Th4N4Cl3F (Cm)

Th4N4Cl3F was derived from ThNF (R-3m) by replacing 75% of the F by Cl in an ordered pattern.

How was it computed?
We optimised the atoms and lattice with plane-wave r2SCAN in our DFT code, keeping the symmetry. We then ran the hybrid HSE06 (our DFT code) on the result. For comparison we relaxed it with PBEsol (our DFT code).

Computing times, on virtual CPUs of a shared AMD EPYC server
Method | k-points | One run
r2SCAN (our DFT code) | 6×4×6 | 2.6 min on 1 CPU
PBEsol (our DFT code) | 6×4×6 | 87 s on 1 CPU
SCAN+rVV10 (VASP) | 6×4×6 | not given
r2SCAN+SOC (our DFT code) | 6×4×6 | 2.3 min on 4 CPUs
HSE06 (our DFT code) | 4×2×4 | 82 s on 2 CPUs
DD-RSH-CAM (our DFT code) | 4×2×4 | 1.8 min on 2 CPUs
One run is the wall time to compute the 12-atom cell from scratch, at fixed geometry with those k-points, plus any analysis of its bands, orbitals and charges, which differs between methods. One run of DD-RSH-CAM (our DFT code) leaves out the run for its permittivity.

An atom moved by 1.2 Å as the cell relaxed, so its bonds may not be those that it was built with. The cell's proportions changed by 44% as it relaxed. Spin-orbit coupling is left out of the properties listed below, though the crystal holds Th.

What does the calculation predict?
Band gap (eV): r2SCAN gives 2.44, HSE06 gives 3.11, PBEsol gives 2.04
Formation energy (eV/atom): r2SCAN gives −2.563, PBEsol gives −2.338
Volume per atom (Å³): r2SCAN gives 22.34, PBEsol gives 22.11
Mean static permittivity: r2SCAN gives 12.0, PBEsol gives 11.9
Bulk modulus (GPa): PBEsol gives 26

In r2SCAN the gap is direct in this ordered cell; the valence edge is mainly N p; the conduction edge is mainly Th d and Th f. The hybrid DD-RSH-CAM in our DFT code disagrees on the band gap, giving 3.98 eV.

What is known of its stability?
At 0 K, r2SCAN finds no imaginary vibration at the zone centre.

Where are the atoms?
The crystal is monoclinic (Cm). Its primitive cell in extended XYZ format, in Å:
12
Lattice="4.0117 0 0 0 6.9462 0.0472 2.0059 -1.121 9.6135" pbc="T T T"
N 4.012 -0.001 3.871
N 2.006 3.524 3.873
N 2.006 5.811 5.696
N 4.012 2.318 5.635
Cl 4.012 4.674 1.447
Cl 2.006 1.159 8.106
Cl 4.012 4.619 8.098
F 2.006 1.195 2.203
Th 4.012 0.003 6.219
Th 2.006 3.488 6.205
Th 2.006 5.85 3.324
Th 4.012 2.309 3.287